Computed properties of Pt7Si4 (P-6m2)

Pt7Si4 was modelled from Ni7Si4 (P-6m2; itself made from Ni7Ge4 by substitution) by replacing Ni by Pt.

Method
VASP relaxed the cell in PBE, with PBE PAW potentials (Si, Pt), a 450 eV cutoff, Gaussian smearing of 0.1 eV. A copy was also relaxed with the machine-learned potential MACE-MPA-0 and rSCAN (VASP).

Computing times, on virtual CPUs of a shared server
Method | k-points | One run
PBE (VASP) | 9×9×3 | 1.9 min on 1 CPU
rSCAN (VASP) | 9×9×3 | 2.5 min on 4 CPUs
MACE-MPA-0 | n/a | under 1 s on 1 CPU
One run is the wall time to compute the 11-atom cell from scratch, at fixed geometry with those k-points, plus any analysis of its bands, orbitals and charges, which differs between methods.

The cell's proportions changed by 26% as it relaxed. A machine-learned potential finds that this structure, once disturbed, distorts and gains at least 147 meV per atom. The density of states is a broadened average over interpolated bands, and can be 20% or more from the value at the Fermi level itself.

Structure
data_Pt7Si4
_symmetry_space_group_name_H-M 'P-6m2'
_symmetry_Int_Tables_number 187
_cell_length_a 3.975
_cell_length_b 3.975
_cell_length_c 12.791
_cell_angle_alpha 90
_cell_angle_beta 90
_cell_angle_gamma 120
loop_
_atom_site_label
_atom_site_fract_x
_atom_site_fract_y
_atom_site_fract_z
Si1 0.3333 0.6667 0.2711
Si2 0 0 0
Si3 0 0 0.5
Pt1 0.6667 0.3333 0.3651
Pt2 0.6667 0.3333 0.1006
Pt3 0.3333 0.6667 0.5
Pt4 0 0 0.2284

Properties
Formation energy (eV/atom): PBE gives −0.413, MACE-MPA-0 gives −0.440, rSCAN gives −0.406
Volume per atom (Å³): PBE gives 15.91, MACE-MPA-0 gives 15.99, rSCAN gives 15.65
Density of states within 0.4 eV of E_F (states/eV per atom): PBE gives 0.40, rSCAN gives 0.36

It has no band gap in PBE.

Stability
At 0 K, MACE-MPA-0 finds it unstable, with imaginary vibration at the zone centre (down to 123i cm⁻¹).